Relaxed structures: Mg4In5Ga

One point defect at a time was put into Mg4In5Ga: In-on-Mg antisite (next to 1 Ga, 8 In and 3 Mg); In vacancy (next to 1 Ga, 4 In and 7 Mg). The perfect cell has 30 atoms. Its lattice was held, and the atoms relaxed.

Mg4In5Ga (P-1), relaxed in PBEsol:
{"group": "P-1", "cell": {"a": 5.364, "b": 6.346, "c": 7.112, "alpha": 76.4, "beta": 75.6, "gamma": 75.87}, "sites": [["Ga", "1c", 0, 0.5, 0], ["In", "1a", 0, 0, 0], ["In", "2i", 0.2013, 0.3079, 0.6036], ["In", "2i", 0.3909, 0.1087, 0.2071], ["Mg", "2i", 0.1987, 0.7949, 0.6048], ["Mg", "2i", 0.3981, 0.6045, 0.1903]]}

A neutral In-on-Mg antisite (next to 1 Ga, 8 In and 3 Mg) in Mg4In5Ga (P-1), 30-atom cell, relaxed in r2SCAN:
30
Lattice="0.2216 -4.9116 6.7832 7.0494 6.1041 -0.1046 -1.8384 7.4483 6.834" pbc="T T T"
Mg 3.497 3.916 1.241
In 6.259 4.706 2.546
Mg -0.008 1.732 2.677
In 3.523 5.581 3.974
In 4.428 8.83 4.049
Mg 1.859 -0.547 4.118
In 2.694 2.546 4.064
In 4.594 0.278 5.324
In 6.261 6.468 5.304
Mg 5.407 3.452 5.357
In 0.877 6.5 5.403
Mg 0.06 3.469 5.515
In 7.269 1.216 6.645
Ga 4.403 10.499 6.74
Ga 1.037 -1.859 6.776
In 1.888 1.237 6.812
Ga 2.701 4.337 6.798
In 3.559 7.438 6.788
Mg 5.34 5.184 7.987
In 4.578 2.171 8.06
Mg 0.048 5.235 8.098
In -0.812 2.23 8.233
In 0.832 8.341 8.213
Mg 3.559 9.175 9.444
In 0.941 -0.196 9.456
Mg 1.931 2.996 9.49
In 2.695 6.021 9.488
Mg 5.425 6.905 10.83
In -0.749 3.932 10.896
Mg 1.948 4.693 12.284

A neutral In-on-Mg antisite (next to 1 Ga, 8 In and 3 Mg) in Mg4In5Ga (P-1), 30-atom cell, relaxed in PBEsol:
30
Lattice="0.2514 -4.8939 6.7543 6.9946 6.0611 -0.0866 -1.8486 7.4441 6.8136" pbc="T T T"
Mg 3.477 3.896 1.256
In 6.213 4.675 2.555
Mg -0.008 1.733 2.674
In 3.495 5.572 3.987
Mg 1.865 -0.544 4.093
In 2.684 2.539 4.06
In 4.378 8.793 4.054
In 4.583 0.264 5.313
In 6.228 6.435 5.304
Mg 5.38 3.424 5.353
In 0.847 6.488 5.392
Mg 0.051 3.468 5.496
In 7.241 1.188 6.639
Ga 4.349 10.46 6.729
Ga 1.054 -1.847 6.752
In 1.893 1.229 6.789
Ga 2.683 4.321 6.775
In 3.521 7.407 6.769
In 4.564 2.154 8.048
Mg 5.32 5.16 7.973
Mg 0.038 5.226 8.077
In -0.807 2.231 8.198
In 0.807 8.323 8.188
In 0.964 -0.184 9.424
Mg 3.522 9.141 9.426
Mg 1.921 2.981 9.46
In 2.675 5.997 9.455
Mg 5.388 6.879 10.8
In -0.748 3.935 10.864
Mg 1.931 4.687 12.245

A neutral In vacancy (next to 1 Ga, 4 In and 7 Mg) in Mg4In5Ga (P-1), 30-atom cell, relaxed in r2SCAN:
29
Lattice="0.2216 -4.9116 6.7832 7.0494 6.1041 -0.1046 -1.8384 7.4483 6.834" pbc="T T T"
Mg 3.431 3.916 1.252
In 6.09 4.661 2.649
Mg 0.082 1.827 2.694
In 4.438 8.778 4.042
Mg 1.862 -0.533 4.055
Mg 3.451 5.535 4.14
In 4.591 0.303 5.261
In 6.292 6.468 5.274
Mg 5.322 3.346 5.42
Mg 0.139 3.511 5.482
In 0.87 6.545 5.477
In 2.013 1.354 6.59
Ga 1.02 -1.805 6.745
In 7.257 1.24 6.722
Ga 2.75 4.298 6.744
Ga 4.35 10.509 6.706
In 3.578 7.443 6.758
Mg 5.414 5.176 7.975
Mg -0.07 5.204 8.102
In 4.592 2.134 8.209
In -0.769 2.159 8.223
In 0.825 8.381 8.302
In 1.083 -0.131 9.433
In 2.679 5.938 9.403
Mg 3.545 9.124 9.416
Mg 1.91 2.966 9.459
Mg 5.442 6.874 10.84
In -0.789 3.927 10.901
Mg 1.913 4.709 12.277

A neutral In vacancy (next to 1 Ga, 4 In and 7 Mg) in Mg4In5Ga (P-1), 30-atom cell, relaxed in PBEsol:
29
Lattice="0.2514 -4.8939 6.7543 6.9946 6.0611 -0.0866 -1.8486 7.4441 6.8136" pbc="T T T"
Mg 3.416 3.896 1.266
In 6.072 4.641 2.643
Mg 0.086 1.814 2.7
Mg 1.873 -0.515 4.044
Mg 3.411 5.496 4.123
In 4.39 8.738 4.058
In 4.586 0.285 5.271
In 6.234 6.414 5.28
Mg 5.262 3.317 5.403
Mg 0.141 3.505 5.446
In 0.843 6.534 5.454
In 2 1.35 6.569
Ga 1.035 -1.799 6.714
Ga 2.717 4.294 6.743
Ga 4.317 10.465 6.707
In 0.24 -4.843 6.795
In 3.535 7.404 6.754
Mg 5.383 5.135 7.968
Mg -0.053 5.204 8.076
In 4.574 2.113 8.193
In -0.771 2.175 8.177
In 0.807 8.369 8.265
In 1.088 -0.126 9.374
Mg 1.903 2.959 9.436
In 2.669 5.931 9.394
Mg 3.503 9.104 9.411
Mg 5.412 6.852 10.805
In -0.786 3.94 10.868
Mg 1.905 4.705 12.242
